Relaxed structures: Cd3PbS4

In Cd3PbS4, every S atom was replaced by Se or Te. Each began in the structure of Cd3PbS4, and the atoms and the lattice relaxed within its symmetry.

Cd3PbS4 (Amm2), relaxed in PBEsol (VASP) (doubtful):
{"group": "Amm2", "cell": {"a": 4.171, "b": 8.793, "c": 11.758}, "sites": [["Cd", "2a", 0, 0, 0.5066], ["Cd", "4e", 0.5, 0.2464, 0.2493], ["Pb", "2a", 0, 0, 0.9858], ["S", "2b", 0.5, 0, 0.1361], ["S", "2b", 0.5, 0, 0.6355], ["S", "4d", 0, 0.2211, 0.3687]]}

Cd3PbS4 (Amm2), relaxed in AM05 (SIESTA):
{"group": "Amm2", "cell": {"a": 4.208, "b": 8.781, "c": 11.941}, "sites": [["Cd", "2a", 0, 0, 0.5039], ["Cd", "4e", 0.5, 0.2482, 0.2497], ["Pb", "2a", 0, 0, 0.9901], ["S", "2b", 0.5, 0, 0.1395], ["S", "2b", 0.5, 0, 0.6322], ["S", "4d", 0, 0.2235, 0.3675]]}

Cd3PbSe4 (Amm2), relaxed in AM05 (SIESTA):
{"group": "Amm2", "cell": {"a": 4.392, "b": 9.138, "c": 12.507}, "sites": [["Cd", "2a", 0, 0, 0.5026], ["Cd", "4e", 0.5, 0.2497, 0.7494], ["Pb", "2a", 0, 0, 0.9923], ["Se", "2b", 0.5, 0, 0.1402], ["Se", "2b", 0.5, 0, 0.6302], ["Se", "4d", 0, 0.2268, 0.3679]]}

Cd3PbTe4 (Amm2), relaxed in AM05 (SIESTA):
{"group": "Amm2", "cell": {"a": 4.677, "b": 9.716, "c": 13.384}, "sites": [["Cd", "2a", 0, 0, 0.5025], ["Cd", "4e", 0.5, 0.2489, 0.7493], ["Pb", "2a", 0, 0, 0.993], ["Te", "2b", 0.5, 0, 0.1399], ["Te", "2b", 0.5, 0, 0.6292], ["Te", "4d", 0, 0.2285, 0.3684]]}

Cd3PbSe4 (Amm2), held on the lattice of Cd3PbS4, relaxed in PBEsol (VASP) (doubtful):
{"group": "Amm2", "cell": {"a": 4.171, "b": 8.793, "c": 11.76}, "sites": [["Cd", "2a", 0, 0, 0.5483], ["Cd", "4e", 0.5, 0.2073, 0.2481], ["Pb", "2a", 0, 0, 0.9308], ["Se", "2b", 0.5, 0, 0.0922], ["Se", "2b", 0.5, 0, 0.6806], ["Se", "4d", 0, 0.1866, 0.3759]]}

Cd3PbSe4 (Amm2), held on the lattice of Cd3PbS4, relaxed in AM05 (SIESTA) (doubtful: a control may not isolate what it is meant to, or may not be quite as described):
{"group": "Amm2", "cell": {"a": 4.208, "b": 8.777, "c": 11.947}, "sites": [["Cd", "2a", 0, 0, 0.5403], ["Cd", "4e", 0.5, 0.215, 0.2495], ["Pb", "2a", 0, 0, 0.9441], ["Se", "2b", 0.5, 0, 0.1015], ["Se", "2b", 0.5, 0, 0.6697], ["Se", "4d", 0, 0.1914, 0.3727]]}
